Relaxed structures: AlF3

In AlF3, one Al atom in 8 was replaced by Co, Ni or Ga. All runs used one cell of 32 atoms, in which the atoms and the lattice relaxed.

Co substituting for Al in AlF3 (R-3c), 1 in 8, spin-polarized, relaxed in PBEsol (VASP):
{"group": "R-3", "cell": {"a": 9.887, "c": 12.605}, "sites": [["Al", "3b", 0, 0, 0.5], ["Al", "9d", 0, 0.5, 0.5], ["Al", "9e", 0, 0.5, 0], ["Co", "3a", 0, 0, 0], ["F", "18f", 0.0039, 0.2112, 0.2465], ["F", "18f", 0.006, 0.2937, 0.7445], ["F", "18f", 0.0326, 0.17, 0.9128], ["F", "18f", 0.0495, 0.882, 0.4173]]}

Ni substituting for Al in AlF3 (R-3c), 1 in 8, spin-polarized, relaxed in PBEsol (VASP):
{"group": "R-3", "cell": {"a": 9.79, "c": 12.559}, "sites": [["Al", "3b", 0, 0, 0.5], ["Al", "9d", 0, 0.5, 0.5], ["Al", "9e", 0, 0.5, 0], ["F", "18f", 0.0019, 0.2069, 0.2481], ["F", "18f", 0.0039, 0.2963, 0.7469], ["F", "18f", 0.0275, 0.1675, 0.9143], ["F", "18f", 0.043, 0.8758, 0.417], ["Ni", "3a", 0, 0, 0]]}

Ga substituting for Al in AlF3 (R-3c), 1 in 8, relaxed in PBEsol (VASP):
{"group": "R-3", "cell": {"a": 9.909, "c": 12.58}, "sites": [["Al", "3b", 0, 0, 0.5], ["Al", "9d", 0, 0.5, 0.5], ["Al", "9e", 0, 0.5, 0], ["F", "18f", 0.0036, 0.2124, 0.2467], ["F", "18f", 0.0053, 0.292, 0.7451], ["F", "18f", 0.0351, 0.1698, 0.9136], ["F", "18f", 0.0501, 0.8827, 0.4172], ["Ga", "3a", 0, 0, 0]]}
